Relaxed structures: CaLa2O4

In CaLa2O4, one O atom in 32 was replaced by N or S. All runs used one cell of 56 atoms, in which the atoms and the lattice relaxed.

CaLa2O4 (Fd-3m), relaxed in r2SCAN+D4:
{"group": "Fd-3m", "origin": 2, "cell": {"a": 10.119}, "sites": [["Ca", "8a", 0.125, 0.125, 0.125], ["La", "16d", 0, 0, 0.5], ["O", "32e", 0.0096, 0.0096, 0.7404]]}

N substituting for O in CaLa2O4 (Fd-3m), 1 in 32, spin-polarized, relaxed in r2SCAN:
{"group": "R3m", "cell": {"a": 14.35, "c": 17.603}, "sites": [["Ca", "3a", 0, 0, 0.2567], ["Ca", "3a", 0, 0, 0.5005], ["Ca", "9b", 0.0004, 0.5002, 0.2498], ["Ca", "9b", 0.1671, 0.3342, 0.8326], ["La", "3a", 0, 0, 0.8741], ["La", "9b", 0.0021, 0.5011, 0.8752], ["La", "9b", 0.0839, 0.1679, 0.0395], ["La", "9b", 0.1667, 0.0833, 0.7077], ["La", "18c", 0.0003, 0.2505, 0.376], ["N", "3a", 0, 0, 0.117], ["O", "3a", 0, 0, 0.6345], ["O", "9b", 0.0769, 0.1538, 0.7877], ["O", "9b", 0.0902, 0.1803, 0.297], ["O", "9b", 0.1542, 0.0771, 0.9603], ["O", "9b", 0.1668, 0.3337, 0.4487], ["O", "9b", 0.1668, 0.3337, 0.9676], ["O", "9b", 0.1802, 0.0901, 0.4556], ["O", "18c", 0.0131, 0.2565, 0.1213], ["O", "18c", 0.0898, 0.4096, 0.2947]]}

N substituting for O in CaLa2O4 (Fd-3m), 1 in 32, spin-polarized, relaxed in PBEsol:
{"group": "R3m", "cell": {"a": 14.239, "c": 17.467}, "sites": [["Ca", "3a", 0, 0, 0.2556], ["Ca", "3a", 0, 0, 0.5004], ["Ca", "9b", 0.0003, 0.5001, 0.2498], ["Ca", "9b", 0.1671, 0.3341, 0.8326], ["La", "3a", 0, 0, 0.8743], ["La", "9b", 0.0019, 0.5009, 0.8752], ["La", "9b", 0.0838, 0.1676, 0.0398], ["La", "9b", 0.1666, 0.0833, 0.7078], ["La", "18c", 0.0003, 0.2505, 0.3759], ["N", "3a", 0, 0, 0.1156], ["O", "3a", 0, 0, 0.6347], ["O", "9b", 0.0768, 0.1535, 0.7877], ["O", "9b", 0.0902, 0.1804, 0.2968], ["O", "9b", 0.1541, 0.077, 0.9605], ["O", "9b", 0.1668, 0.3335, 0.9678], ["O", "9b", 0.1668, 0.3336, 0.4485], ["O", "9b", 0.1804, 0.0902, 0.4556], ["O", "18c", 0.0132, 0.2567, 0.1214], ["O", "18c", 0.0899, 0.4095, 0.2948]]}

N substituting for O in CaLa2O4 (Fd-3m), 1 in 32, spin-polarized, relaxed in r2SCAN+D4:
{"group": "R3m", "cell": {"a": 14.316, "c": 17.561}, "sites": [["Ca", "3a", 0, 0, 0.2566], ["Ca", "3a", 0, 0, 0.5003], ["Ca", "9b", 0.0003, 0.5002, 0.2498], ["Ca", "9b", 0.1671, 0.3342, 0.8327], ["La", "3a", 0, 0, 0.8741], ["La", "9b", 0.0021, 0.5011, 0.8752], ["La", "9b", 0.0839, 0.1678, 0.0395], ["La", "9b", 0.1667, "1/12", 0.7077], ["La", "18c", 0.0003, 0.2505, 0.376], ["N", "3a", 0, 0, 0.117], ["O", "3a", 0, 0, 0.6344], ["O", "9b", 0.077, 0.154, 0.7877], ["O", "9b", 0.0901, 0.1801, 0.297], ["O", "9b", 0.1544, 0.0772, 0.9603], ["O", "9b", 0.1668, 0.3337, 0.9674], ["O", "9b", 0.1669, 0.3337, 0.4489], ["O", "9b", 0.18, 0.09, 0.4556], ["O", "18c", 0.0129, 0.2564, 0.1214], ["O", "18c", 0.0897, 0.4097, 0.2947]]}

S substituting for O in CaLa2O4 (Fd-3m), 1 in 32, relaxed in r2SCAN:
{"group": "R3m", "cell": {"a": 14.394, "c": 17.688}, "sites": [["Ca", "3a", 0, 0, 0.2854], ["Ca", "3a", 0, 0, 0.5029], ["Ca", "9b", 0.0017, 0.5008, 0.2489], ["Ca", "9b", 0.1704, 0.3409, 0.8306], ["La", "3a", 0, 0, 0.8692], ["La", "9b", 0.0104, 0.5052, 0.8751], ["La", "9b", 0.0869, 0.1739, 0.0308], ["La", "9b", 0.1673, 0.0837, 0.7051], ["La", "18c", 0.0011, 0.2516, 0.3786], ["O", "3a", 0, 0, 0.6342], ["O", "9b", 0.0772, 0.1543, 0.7854], ["O", "9b", 0.0915, 0.1829, 0.3035], ["O", "9b", 0.1533, 0.0767, 0.958], ["O", "9b", 0.1678, 0.3357, 0.4496], ["O", "9b", 0.1696, 0.3391, 0.9657], ["O", "9b", 0.1803, 0.0902, 0.4561], ["O", "18c", 0.0143, 0.2562, 0.1188], ["O", "18c", 0.0897, 0.408, 0.2933], ["S", "3a", 0, 0, 0.1375]]}

S substituting for O in CaLa2O4 (Fd-3m), 1 in 32, relaxed in PBEsol:
{"group": "R3m", "cell": {"a": 14.284, "c": 17.551}, "sites": [["Ca", "3a", 0, 0, 0.2852], ["Ca", "3a", 0, 0, 0.5029], ["Ca", "9b", 0.0017, 0.5009, 0.2489], ["Ca", "9b", 0.1706, 0.3412, 0.8307], ["La", "3a", 0, 0, 0.8694], ["La", "9b", 0.0101, 0.5051, 0.8751], ["La", "9b", 0.0869, 0.1737, 0.031], ["La", "9b", 0.1673, 0.0836, 0.7052], ["La", "18c", 0.0011, 0.2516, 0.3785], ["O", "3a", 0, 0, 0.6343], ["O", "9b", 0.077, 0.154, 0.7854], ["O", "9b", 0.0916, 0.1832, 0.3033], ["O", "9b", 0.1532, 0.0766, 0.9581], ["O", "9b", 0.1678, 0.3356, 0.4494], ["O", "9b", 0.1698, 0.3395, 0.9659], ["O", "9b", 0.1807, 0.0903, 0.4561], ["O", "18c", 0.0144, 0.2559, 0.1188], ["O", "18c", 0.0897, 0.4079, 0.2933], ["S", "3a", 0, 0, 0.1373]]}
